Trigonal Cs3Cd2PbF9 from first principles

Cs3Cd2PbF9 was derived from CsPbCl3 (Pm-3m) by replacing Cl by F, then replacing 66.7% of the Pb by Cd in an ordered pattern.

The geometry is from r2SCAN (VASP, 520 eV cutoff) under symmetry constraints. Single-point runs followed with the hybrid HSE06@PBE (GPAW). Values from PBEsol (VASP) follow a separate relaxation.

Computing times, on virtual CPUs of a shared server
Method | k-points | One run
r2SCAN (VASP) | 4×4×3 | not given
PBEsol (VASP) | 4×4×3 | not given
HSE06@PBE (GPAW) | 2×2×2 | 1.9 min on 4 CPUs
One run is the wall time to compute the 15-atom cell from scratch, at fixed geometry with those k-points, plus any analysis of its bands, orbitals and charges, which differs between methods.

The HSE06@PBE k-mesh misses a band edge, which was reached by a step of 0.14 eV along the r2SCAN bands. Spin-orbit coupling is left out of the properties listed below, though the crystal holds Pb.

The crystal is trigonal, P-3m1 (No. 164), with a = 6.494 Å, c = 7.981 Å. Its sites are F 6i (0.1735, 0.3470, 0.322), 3e (0, 1/2, 0); Cs 2d (2/3, 1/3, 0.329), 1a (0, 0, 0); Cd 2d (1/3, 2/3, 0.156); Pb 1b (0, 0, 1/2). Cd has 6 F at 2.23 to 2.25 Å; Pb has 6 F at 2.42 Å.

Property | Method and value
Band gap (eV) | r2SCAN gives 3.85, HSE06@PBE gives 4.70, PBEsol gives 3.08
Formation energy (eV/atom) | r2SCAN gives −2.733, PBEsol gives −2.476
Volume per atom (Å³) | r2SCAN gives 19.43, PBEsol gives 19.21
Harmonic-mean electron mass (m_e) | r2SCAN gives 0.551, PBEsol gives 0.520
Harmonic-mean hole mass (m_e) | r2SCAN gives 1.14, PBEsol gives 1.07

In r2SCAN the gap is indirect; the valence edge is mainly F p and Pb s.

At 0 K, the machine-learned potential PET-MAD-S 1.6+D3(BJ) finds no imaginary vibration in a supercell of 60 atoms.